Relaxed structures: KNa2LaI6

In KNa2LaI6, a fraction x of the Na atoms was replaced by Li. Every composition used one cell of 10 atoms with 2 of these sites, and the atoms and the lattice relaxed.

KNa2LaI6 (R3), relaxed in optPBE-vdW (VASP):
{"group": "R3", "cell": {"a": 8.206, "c": 22.532}, "sites": [["I", "9b", 0.0023, 0.328, 0.1073], ["I", "9b", 0.0542, 0.7081, 0.2705], ["K", "3a", 0, 0, 0.0008], ["La", "3a", 0, 0, 0.5135], ["Na", "3a", 0, 0, 0.1918], ["Na", "3a", 0, 0, 0.702]]}

KNa2LaI6 (R3), relaxed in LDA (GPAW):
{"group": "R3", "cell": {"a": 7.935, "c": 21.552}, "sites": [["I", "9b", 0.0035, 0.3232, 0.1055], ["I", "9b", 0.0596, 0.7184, 0.2734], ["K", "3a", 0, 0, 0.9972], ["La", "3a", 0, 0, 0.5139], ["Na", "3a", 0, 0, 0.1905], ["Na", "3a", 0, 0, 0.7033]]}

KNa2LaI6 (R3), relaxed in B1WC (VASP):
{"group": "R3", "cell": {"a": 8.149, "c": 22.157}, "sites": [["I", "9b", 0.0146, 0.3394, 0.5597], ["I", "9b", 0.0162, 0.62, 0.0621], ["K", "3a", 0, 0, 0.0026], ["La", "3a", 0, 0, 0.4869], ["Na", "3a", 0, 0, 0.296], ["Na", "3a", 0, 0, 0.8076]]}

KNa2LaI6 (R3), relaxed in BLYP+D3(BJ) (SIESTA):
{"group": "R3", "cell": {"a": 8.065, "c": 21.263}, "sites": [["I", "9b", 0.0037, 0.6066, 0.0577], ["I", "9b", 0.008, 0.3226, 0.8936], ["K", "3a", 0, 0, 0.0127], ["La", "3a", 0, 0, 0.4887], ["Na", "3a", 0, 0, 0.2946], ["Na", "3a", 0, 0, 0.8088]]}

KNaLiLaI6 (R3), relaxed in optPBE-vdW (VASP):
{"group": "R3", "cell": {"a": 8.052, "c": 22.338}, "sites": [["I", "9b", 0.0008, 0.6088, 0.936], ["I", "9b", 0.0207, 0.3469, 0.7763], ["K", "3a", 0, 0, 0.9972], ["La", "3a", 0, 0, 0.5117], ["Li", "3a", 0, 0, 0.1946], ["Na", "3a", 0, 0, 0.701]]}

KNaLiLaI6 (R3), relaxed in LDA (GPAW):
{"group": "R3", "cell": {"a": 7.784, "c": 21.34}, "sites": [["I", "9b", 0.0051, 0.6037, 0.9384], ["I", "9b", 0.0292, 0.3518, 0.776], ["K", "3a", 0, 0, 0.9939], ["La", "3a", 0, 0, 0.5116], ["Li", "3a", 0, 0, 0.1915], ["Na", "3a", 0, 0, 0.7014]]}

KNaLiLaI6 (R3), relaxed in r2SCAN (GPAW):
{"group": "R3", "cell": {"a": 8.043, "c": 22.351}, "sites": [["I", "9b", 0.0205, 0.3486, 0.7763], ["I", "9b", 0.0592, 0.7246, 0.2692], ["K", "3a", 0, 0, 0.9978], ["La", "3a", 0, 0, 0.5119], ["Li", "3a", 0, 0, 0.1942], ["Na", "3a", 0, 0, 0.7012]]}

KNaLiLaI6 (R3), relaxed in B1WC (VASP):
{"group": "R3", "cell": {"a": 7.933, "c": 22.042}, "sites": [["I", "9b", 0.005, 0.3131, 0.8895], ["I", "9b", 0.0681, 0.7337, 0.3968], ["K", "3a", 0, 0, 0.0061], ["La", "3a", 0, 0, 0.4881], ["Li", "3a", 0, 0, 0.8078], ["Na", "3a", 0, 0, 0.2978]]}

KNaLiLaI6 (R3), relaxed in BLYP+D3(BJ) (SIESTA):
{"group": "R3", "cell": {"a": 7.924, "c": 20.965}, "sites": [["I", "9b", 0.0069, 0.599, 0.9413], ["I", "9b", 0.0374, 0.35, 0.7766], ["K", "3a", 0, 0, 0.983], ["La", "3a", 0, 0, 0.5085], ["Li", "3a", 0, 0, 0.1926], ["Na", "3a", 0, 0, 0.7038]]}

KLi2LaI6 (R3), relaxed in BLYP+D3(BJ) (SIESTA):
{"group": "R3", "cell": {"a": 7.839, "c": 20.211}, "sites": [["I", "9b", 0.0004, 0.3782, 0.4442], ["I", "9b", 0.002, 0.5887, 0.9447], ["K", "3a", 0, 0, 0.978], ["La", "3a", 0, 0, 0.504], ["Li", "3a", 0, 0, 0.193], ["Li", "3a", 0, 0, 0.6997]]}
